Relaxed structures: CrSi2

Biaxial strain was applied to CrSi2 in the (0001) plane. Positive strain is tensile. The atoms and the rest of the lattice relaxed, so that the only stress is the imposed one.

CrSi2 (P6222), relaxed in BLYP (our DFT code):
{"group": "P6_222", "cell": {"a": 4.483, "c": 6.432}, "sites": [["Cr", "3c", 0, 0.5, "2/3"], ["Si", "6i", 0.1661, 0.3321, 0]]}

CrSi2 (P6222), -1% biaxial strain in the (0001) plane, relaxed in HSE06 (our DFT code):
{"group": "P6_222", "cell": {"a": 4.307, "c": 6.313}, "sites": [["Cr", "3c", 0, 0.5, "2/3"], ["Si", "6i", 0.1661, 0.3321, 0]]}

CrSi2 (P6222), -1% biaxial strain in the (0001) plane, relaxed in BLYP (our DFT code):
{"group": "P6_222", "cell": {"a": 4.438, "c": 6.47}, "sites": [["Cr", "3c", 0, 0.5, "2/3"], ["Si", "6i", 0.166, 0.332, 0]]}

CrSi2 (P6222), -2% biaxial strain in the (0001) plane, relaxed in HSE06 (our DFT code):
{"group": "P6_222", "cell": {"a": 4.263, "c": 6.347}, "sites": [["Cr", "3c", 0, 0.5, "2/3"], ["Si", "6i", 0.166, 0.3321, 0]]}

CrSi2 (P6222), -2% biaxial strain in the (0001) plane, relaxed in PBEsol (VASP):
{"group": "P6_222", "cell": {"a": 4.279, "c": 6.383}, "sites": [["Cr", "3c", 0, 0.5, "2/3"], ["Si", "6i", 0.1663, 0.3326, 0]]}

CrSi2 (P6222), -2% biaxial strain in the (0001) plane, relaxed in r2SCAN (our DFT code):
{"group": "P6_222", "cell": {"a": 4.278, "c": 6.379}, "sites": [["Cr", "3c", 0, 0.5, "2/3"], ["Si", "6i", 0.1661, 0.3321, 0]]}

CrSi2 (P6222), -2% biaxial strain in the (0001) plane, relaxed in BLYP (our DFT code):
{"group": "P6_222", "cell": {"a": 4.394, "c": 6.51}, "sites": [["Cr", "3c", 0, 0.5, "2/3"], ["Si", "6i", 0.1659, 0.3318, 0]]}

CrSi2 (P6222), -3% biaxial strain in the (0001) plane, relaxed in HSE06 (our DFT code):
{"group": "P6_222", "cell": {"a": 4.22, "c": 6.383}, "sites": [["Cr", "3c", 0, 0.5, "2/3"], ["Si", "6i", 0.166, 0.3321, 0]]}

CrSi2 (P6222), -3% biaxial strain in the (0001) plane, relaxed in PBEsol (VASP):
{"group": "P6_222", "cell": {"a": 4.236, "c": 6.419}, "sites": [["Cr", "3c", 0, 0.5, "2/3"], ["Si", "6i", 0.1663, 0.3325, 0]]}

CrSi2 (P6222), -3% biaxial strain in the (0001) plane, relaxed in r2SCAN (our DFT code):
{"group": "P6_222", "cell": {"a": 4.234, "c": 6.414}, "sites": [["Cr", "3c", 0, 0.5, "2/3"], ["Si", "6i", 0.166, 0.3321, 0]]}

CrSi2 (P6222), -3% biaxial strain in the (0001) plane, relaxed in BLYP (our DFT code):
{"group": "P6_222", "cell": {"a": 4.349, "c": 6.553}, "sites": [["Cr", "3c", 0, 0.5, "2/3"], ["Si", "6i", 0.1659, 0.3318, 0]]}

CrSi2 (P6222), -3% biaxial strain in the (0001) plane, relaxed in LDA (CP2K):
{"group": "P6_222", "cell": {"a": 4.196, "c": 6.367}, "sites": [["Cr", "3c", 0, 0.5, "2/3"], ["Si", "6i", 0.1663, 0.3326, 0]]}

CrSi2 (P6222), -3% biaxial strain in the (0001) plane, other dimensions held, relaxed in HSE06 (our DFT code):
{"group": "P6_222", "cell": {"a": 4.22, "c": 6.281}, "sites": [["Cr", "3c", 0, 0.5, "2/3"], ["Si", "6i", 0.1661, 0.3323, 0]]}

CrSi2 (P6222), -3% biaxial strain in the (0001) plane, other dimensions held, relaxed in PBEsol (VASP):
{"group": "P6_222", "cell": {"a": 4.236, "c": 6.316}, "sites": [["Cr", "3c", 0, 0.5, "2/3"], ["Si", "6i", 0.1664, 0.3327, 0]]}

CrSi2 (P6222), -3% biaxial strain in the (0001) plane, other dimensions held, relaxed in r2SCAN (our DFT code):
{"group": "P6_222", "cell": {"a": 4.234, "c": 6.314}, "sites": [["Cr", "3c", 0, 0.5, "2/3"], ["Si", "6i", 0.1661, 0.3323, 0]]}

CrSi2 (P6222), -3% biaxial strain in the (0001) plane, other dimensions held, relaxed in BLYP (our DFT code):
{"group": "P6_222", "cell": {"a": 4.349, "c": 6.433}, "sites": [["Cr", "3c", 0, 0.5, "2/3"], ["Si", "6i", 0.166, 0.332, 0]]}
